Relaxed structures from a DFT study of Hf on Si's site in SiC (F-43m); neutral

They can include metastable forms, forms that only their symmetry keeps from distorting, and reference structures, such as a clean host or a free molecule. Many lattices were held, and may come from another functional.

A supercell with the defect (32 C, 1 Hf and 31 Si atoms), relaxed in r2SCAN:
64
Lattice="0 8.7081 0 -8.7081 0 0 0 0 8.7081" pbc="T T T"
Si -4.354 0.001 0
Hf 0 0.001 0
Si -6.503 2.206 0.01
Si -4.354 4.355 0
Si 0 4.355 0
Si -2.205 6.504 0.01
C -3.266 1.09 1.089
C -5.424 3.284 1.091
C -1.089 3.267 1.089
C -7.619 5.443 1.089
C -3.284 5.425 1.091
C -5.442 7.62 1.089
C -7.506 1.203 1.202
C -1.202 7.507 1.202
Si -6.503 0.011 2.205
Si -8.698 2.206 2.205
Si -4.352 2.182 2.181
Si -6.527 4.356 2.181
Si -2.181 4.353 2.181
Si -4.356 6.528 2.181
Si -0.01 6.504 2.205
Si -2.205 8.699 2.205
C -5.424 1.092 3.283
C -1.089 1.09 3.266
C -7.617 3.284 3.283
C -3.267 3.268 3.267
C -5.441 5.442 3.267
C -1.091 5.425 3.283
C -7.619 7.62 3.266
C -3.284 7.618 3.283
Si -4.354 0.001 4.354
Si 0 0.001 4.354
Si -6.527 2.182 4.355
Si -2.181 2.182 4.352
Si -4.354 4.355 4.354
Si 0 4.355 4.354
Si -6.527 6.528 4.352
Si -2.181 6.528 4.355
C -7.619 1.09 5.442
C -3.284 1.092 5.424
C -5.441 3.268 5.441
C -1.091 3.284 5.424
C -7.617 5.425 5.424
C -3.267 5.442 5.441
C -5.424 7.618 5.424
C -1.089 7.62 5.442
Si -2.205 0.011 6.503
Si -4.356 2.182 6.527
Si -0.01 2.206 6.503
Si -6.527 4.353 6.527
Si -2.181 4.356 6.527
Si -8.698 6.504 6.503
Si -4.352 6.528 6.527
Si -6.503 8.699 6.503
C -1.202 1.203 7.506
C -7.506 7.507 7.506
C -5.442 1.09 7.619
C -7.619 3.267 7.619
C -3.284 3.284 7.617
C -5.424 5.425 7.617
C -1.089 5.443 7.619
C -3.266 7.62 7.619
Si -2.205 2.206 8.698
Si -6.503 6.504 8.698

A supercell with the defect (108 C, 1 Hf and 107 Si atoms), relaxed in r2SCAN:
216
Lattice="0 13.0622 0 -13.0622 0 0 0 0 13.0622" pbc="T T T"
Si -8.706 0 0
Si -4.356 0 0
Si -10.852 2.21 0.011
Si -6.531 2.179 0
Si -8.695 4.367 0
Si -4.367 4.367 0
Si 0 4.356 0
Si -10.883 6.531 0
Si -6.531 6.531 0
Si -2.179 6.531 0
Si -8.695 8.695 0
Si -4.367 8.695 0
Si 0 8.706 0
Si -6.531 10.883 0
Si -2.209 10.854 0.011
C -7.619 1.089 1.09
C -3.268 1.089 1.09
C -9.77 3.293 1.093
C -5.445 3.268 1.09
C -1.09 3.267 1.09
C -11.973 5.443 1.09
C -7.613 5.449 1.09
C -3.269 5.445 1.09
C -9.794 7.617 1.09
C -5.449 7.613 1.09
C -1.09 7.619 1.09
C -11.973 9.795 1.09
C -7.617 9.794 1.09
C -3.292 9.77 1.093
C -9.795 11.972 1.09
C -5.443 11.972 1.09
C -11.857 1.206 1.207
C -1.204 11.859 1.204
Si -10.853 0.01 2.21
Si -6.531 0 2.179
Si -13.052 2.21 2.21
Si -8.7 2.183 2.183
Si -4.357 2.179 2.179
Si -10.879 4.363 2.183
Si -6.53 4.357 2.179
Si -2.18 4.357 2.18
Si -8.705 6.532 2.179
Si -4.357 6.531 2.179
Si 0 6.531 2.179
Si -10.883 8.705 2.179
Si -6.531 8.705 2.179
Si -2.183 8.7 2.183
Si -8.705 10.883 2.18
Si -4.362 10.88 2.183
Si -0.011 10.854 2.209
Si -2.209 13.051 2.209
C -9.769 1.092 3.293
C -5.445 1.09 3.269
C -1.09 1.089 3.268
C -11.97 3.293 3.293
C -7.616 3.27 3.27
C -3.267 3.267 3.267
C -9.792 5.447 3.27
C -5.443 5.443 3.268
C -1.09 5.445 3.269
C -11.973 7.617 3.269
C -7.619 7.619 3.268
C -3.27 7.616 3.27
C -9.795 9.795 3.267
C -5.447 9.792 3.27
C -1.093 9.77 3.292
C -11.973 11.972 3.268
C -7.617 11.972 3.269
C -3.292 11.97 3.292
Si -8.695 0 4.367
Si -4.367 0 4.367
Si 0 0 4.356
Si -10.879 2.183 4.362
Si -6.53 2.18 4.357
Si -2.179 2.179 4.357
Si -8.705 4.357 4.357
Si -4.355 4.356 4.355
Si 0 4.367 4.367
Si -10.883 6.532 4.357
Si -6.531 6.531 4.355
Si -2.179 6.531 4.357
Si -8.707 8.707 4.355
Si -4.356 8.706 4.356
Si 0 8.695 4.367
Si -10.883 10.883 4.357
Si -6.531 10.883 4.357
Si -2.183 10.88 4.362
C -11.973 1.09 5.443
C -7.613 1.09 5.449
C -3.269 1.09 5.445
C -9.792 3.27 5.447
C -5.443 3.268 5.443
C -1.09 3.268 5.445
C -11.972 5.449 5.449
C -7.618 5.444 5.444
C -3.268 5.443 5.443
C -9.794 7.619 5.443
C -5.444 7.618 5.444
C -1.09 7.613 5.449
C -11.973 9.793 5.445
C -7.619 9.794 5.443
C -3.27 9.792 5.447
C -9.794 11.972 5.445
C -5.449 11.972 5.449
C -1.09 11.972 5.443
Si -10.883 0 6.531
Si -6.531 0 6.531
Si -2.179 0 6.531
Si -8.705 2.18 6.532
Si -4.357 2.18 6.53
Si 0 2.179 6.531
Si -10.883 4.357 6.532
Si -6.531 4.356 6.531
Si -2.179 4.357 6.53
Si -8.707 6.531 6.531
Si -4.355 6.531 6.531
Si 0 6.531 6.531
Si -10.883 8.705 6.53
Si -6.531 8.707 6.531
Si -2.179 8.705 6.531
Si -8.705 10.883 6.53
Si -4.357 10.883 6.531
Si 0 10.883 6.531
C -9.794 1.09 7.617
C -5.449 1.09 7.613
C -1.09 1.089 7.619
C -11.973 3.268 7.617
C -7.619 3.268 7.619
C -3.27 3.27 7.616
C -9.794 5.443 7.619
C -5.444 5.444 7.618
C -1.09 5.449 7.613
C -11.972 7.613 7.613
C -7.618 7.618 7.618
C -3.268 7.619 7.619
C -9.792 9.792 7.616
C -5.443 9.794 7.619
C -1.09 9.794 7.617
C -11.973 11.972 7.619
C -7.613 11.972 7.613
C -3.269 11.972 7.617
Si -8.695 0 8.695
Si -4.367 0 8.695
Si 0 0 8.706
Si -10.883 2.179 8.705
Si -6.532 2.18 8.705
Si -2.183 2.183 8.7
Si -8.707 4.355 8.707
Si -4.357 4.357 8.705
Si 0 4.367 8.695
Si -10.883 6.531 8.705
Si -6.531 6.531 8.707
Si -2.179 6.532 8.705
Si -8.705 8.706 8.705
Si -4.355 8.707 8.707
Si 0 8.695 8.695
Si -10.879 10.879 8.7
Si -6.53 10.883 8.705
Si -2.18 10.883 8.705
C -11.973 1.089 9.795
C -7.617 1.09 9.794
C -3.293 1.092 9.769
C -9.796 3.267 9.796
C -5.447 3.27 9.792
C -1.093 3.293 9.77
C -11.973 5.445 9.794
C -7.619 5.443 9.794
C -3.27 5.447 9.792
C -9.792 7.615 9.792
C -5.443 7.619 9.794
C -1.09 7.617 9.794
C -11.97 9.769 9.769
C -7.616 9.792 9.792
C -3.267 9.795 9.795
C -9.77 11.97 9.77
C -5.445 11.972 9.794
C -1.09 11.972 9.795
Si -6.531 0 10.883
Si -2.21 0.01 10.853
Si -8.705 2.179 10.883
Si -4.362 2.183 10.879
Si -0.011 2.21 10.852
Si -10.883 4.357 10.883
Si -6.532 4.357 10.883
Si -2.183 4.363 10.879
Si -8.705 6.531 10.883
Si -4.357 6.532 10.883
Si 0 6.531 10.883
Si -10.879 8.7 10.879
Si -6.53 8.705 10.883
Si -2.179 8.705 10.883
Si -13.052 10.852 10.853
Si -8.7 10.879 10.879
Si -4.357 10.883 10.883
Si -10.852 13.051 10.852
C -1.207 1.206 11.857
C -11.857 11.855 11.857
C -9.795 1.089 11.973
C -5.443 1.09 11.973
C -11.973 3.267 11.973
C -7.617 3.268 11.973
C -3.293 3.293 11.97
C -9.794 5.445 11.973
C -5.449 5.449 11.972
C -1.09 5.443 11.973
C -11.973 7.619 11.973
C -7.613 7.613 11.972
C -3.269 7.617 11.973
C -9.769 9.769 11.97
C -5.445 9.793 11.973
C -1.09 9.795 11.973
C -7.619 11.972 11.973
C -3.268 11.972 11.973
Hf -13.059 0.003 13.059
Si -2.21 2.21 13.052
Si -10.853 10.852 13.052

A supercell with the defect (32 C, 1 Hf and 31 Si atoms), relaxed in HSE06 with r2SCAN's correction to the forces for the k-mesh:
64
Lattice="0 8.6873 0 -8.6873 0 0 0 0 8.6873" pbc="T T T"
Hf 0.001 0.001 -0.001
Si -6.486 2.202 0.009
Si -2.2 6.487 0.009
C -3.259 1.086 1.088
C -5.412 3.275 1.09
C -1.088 3.257 1.088
C -7.601 5.428 1.088
C -3.277 5.41 1.09
C -5.43 7.6 1.088
C -7.489 1.199 1.2
C -1.201 7.487 1.201
Si -6.486 0.011 2.2
Si -8.677 2.202 2.2
Si -4.341 2.177 2.175
Si -6.511 4.346 2.175
Si -2.175 4.343 2.175
Si -4.344 6.513 2.175
Si -0.009 6.487 2.2
Si -2.2 8.679 2.2
C -5.412 1.088 3.277
C -1.088 1.086 3.259
C -7.599 3.275 3.277
C -3.26 3.258 3.26
C -5.429 5.428 3.26
C -1.09 5.41 3.277
C -7.601 7.6 3.259
C -3.277 7.598 3.277
Si -8.686 0.001 4.343
Si -4.343 0.001 4.343
Si -6.511 2.177 4.344
Si -2.175 2.177 4.341
Si -8.686 4.345 4.343
Si -4.343 4.345 4.343
Si -6.511 6.513 4.341
Si -2.175 6.513 4.344
C -7.601 1.086 5.43
C -3.277 1.088 5.412
C -5.429 3.258 5.429
C -1.09 3.275 5.412
C -7.599 5.41 5.412
C -3.26 5.428 5.429
C -5.412 7.598 5.412
C -1.088 7.6 5.43
Si -2.2 0.011 6.486
Si -4.344 2.177 6.511
Si -0.009 2.202 6.486
Si -6.511 4.343 6.511
Si -2.175 4.346 6.511
Si -8.677 6.487 6.486
Si -4.341 6.513 6.511
Si -6.486 8.679 6.486
C -1.2 1.199 7.489
C -7.489 7.487 7.489
C -5.43 1.086 7.601
C -7.601 3.257 7.601
C -3.277 3.275 7.599
C -5.412 5.41 7.599
C -1.088 5.428 7.601
C -3.259 7.6 7.601
Si -4.343 0.001 8.686
Si -2.2 2.202 8.677
Si -8.686 4.345 8.686
Si -4.343 4.345 8.686
Si -6.486 6.487 8.677

A supercell with the defect (32 C, 1 Hf and 31 Si atoms), relaxed in PBEsol with r2SCAN's correction to the forces for the k-mesh:
64
Lattice="0 8.7165 0 -8.7165 0 0 0 0 8.7165" pbc="T T T"
Si -4.357 0.001 -0.001
Si -6.508 2.208 0.007
Si 0.001 4.359 -0.001
Si -2.205 6.511 0.006
C -3.271 1.09 1.092
C -5.431 3.285 1.093
C -1.092 3.268 1.092
C -7.627 5.446 1.092
C -3.286 5.43 1.093
C -5.448 7.625 1.092
C -7.515 1.201 1.205
C -1.201 7.516 1.201
Si -6.509 0.007 2.206
Si -8.709 2.208 2.206
Si -4.357 2.184 2.182
Si -6.533 4.36 2.182
Si -2.182 4.359 2.182
Si -4.358 6.535 2.182
Si -0.006 6.511 2.205
Si -2.205 8.71 2.205
C -5.431 1.091 3.287
C -1.092 1.09 3.271
C -7.626 3.285 3.287
C -3.271 3.269 3.271
C -5.447 5.446 3.271
C -1.093 5.43 3.286
C -7.627 7.625 3.271
C -3.286 7.623 3.286
Si -4.357 0.001 4.357
Si 0.001 0.001 4.357
Si -6.533 2.184 4.358
Si -2.182 2.184 4.357
Si -8.716 4.359 4.357
Si -4.357 4.359 4.357
Si -6.533 6.534 4.357
Si -2.182 6.535 4.358
C -7.627 1.089 5.448
C -3.287 1.091 5.431
C -5.447 3.269 5.447
C -1.093 3.285 5.431
C -7.626 5.429 5.431
C -3.271 5.446 5.447
C -5.431 7.623 5.431
C -1.092 7.625 5.448
Si -2.206 0.007 6.509
Si -4.358 2.184 6.533
Si -0.007 2.208 6.508
Si -6.533 4.358 6.533
Si -2.182 4.36 6.533
Si -8.709 6.51 6.509
Si -4.357 6.534 6.533
Si -6.508 8.71 6.508
C -1.205 1.201 7.515
C -7.515 7.512 7.515
C -5.448 1.089 7.627
C -7.627 3.268 7.627
C -3.287 3.285 7.626
C -5.431 5.429 7.626
C -1.092 5.446 7.627
C -3.271 7.625 7.627
Hf -8.713 0.003 8.713
Si -2.206 2.208 8.709
Si -4.357 4.359 8.716
Si -6.509 6.51 8.709
